Computed properties of WPdTe3Se (P3m1)

This crystal was derived from PtPdTe3Se (P3m1; itself made from PdTe2 by substitution) by replacing Pt by W.

How was it computed?
VASP relaxed the cell in PBEsol, with PBE PAW potentials (Se, Pd, Te, W_sv), a 450 eV cutoff, Gaussian smearing of 0.1 eV. That geometry also served for the hybrid HSE06 (VASP). A copy was also relaxed with the machine-learned potential PET-OMAD-S.

Computing times, on virtual CPUs of a shared Intel Xeon server
Method | k-points | One run
PBEsol (VASP) | 10×10×4 | not given
r2SCAN (VASP) | 10×10×4 | not given
HSE06 (VASP) | 8×8×4 | not given
HSE12s (VASP) | 8×8×4 | not given
RPA@r2SCAN (VASP) | n/a | not given
PET-OMAD-S | n/a | under 1 s on 1 CPU
PBEsol+DMFT (w2dynamics) | 10×10×4 | 8.2 min on 8 CPUs
One run is the wall time to compute the 6-atom cell from scratch, at fixed geometry with those k-points, plus any analysis of its bands, orbitals and charges, which differs between methods. HSE06 (VASP) takes its exact exchange from every second k-point along each axis. The RPA's time for a cell covers about twenty starts of its program, on the primitive cell and several k-meshes, which count as one run. DMFT's k-points and times are for primitive cells, which can have fewer atoms, and one run covers its bands and all the iterations of its loop.

The cell's proportions changed by 28% as it relaxed. A machine-learned potential finds that this structure, once disturbed, distorts and gains at least 92 meV per atom. HSE06 tends to make a metal's bands too wide and its moments too large, so a GGA is often nearer to measurement. The density of states is a broadened average over interpolated bands, and can be 20% or more from the value at the Fermi level itself.

What does the calculation predict?
Method | Formation energy (eV/atom) | Volume per atom (Å³) | Bulk modulus (GPa) | Density of states at E_F (states/eV per atom)
PBEsol | −0.049 | 23.57 | 38 | 0.44
HSE06 | n/a | n/a | n/a | 0.27
PET-OMAD-S | −0.040 | 23.38 | 55 | n/a

It has no band gap in PBEsol. It has none in HSE06 or HSE12s either. r2SCAN in the program VASP disagrees on the volume per atom, giving 26.35 Å³. Dynamical mean-field theory (PBEsol+DMFT in w2dynamics; U = 5.1 eV and J = 0.7 eV on Pd d; a static U of 3 eV on Se p and 2 eV on Te p) describes the paramagnet at 600 K. Such results depend on U and J, and some true Mott insulators stay metals. The paramagnet is a Fermi liquid. It has a mass enhancement of 1.0 and no large unscreened d moment.

What is known of its stability?
At 0 K, PBEsol finds no imaginary vibration at the zone centre, though PET-OMAD-S finds it unstable, with imaginary vibration in a supercell of 24 atoms (down to 124i cm⁻¹). The RPA's numerical error is about 5 meV per atom in a crystal with a clear gap and 15 in one without, or at times three times that, so it doesn't resolve smaller differences. In RPA@r2SCAN (VASP), at the PBEsol geometry and so with some strain energy, this crystal's formation energy from the elements is −0.049 eV/atom.

Where are the atoms?
The crystal is trigonal (P3m1). Its primitive cell in JSON:
{"lattice_angstrom": [[3.6891, 0.0, 0.0], [-1.8445, 3.1948, 0.0], [0.0, 0.0, 12.0014]], "species": ["Se", "Pd", "Te", "Te", "Te", "W"], "fractional": [[0.3333, 0.6667, 0.1316], [0.0, 0.0, 0.0206], [0.6667, 0.3333, 0.3406], [0.3333, 0.6667, 0.6296], [0.6667, 0.3333, 0.8919], [0.0, 0.0, 0.4856]]}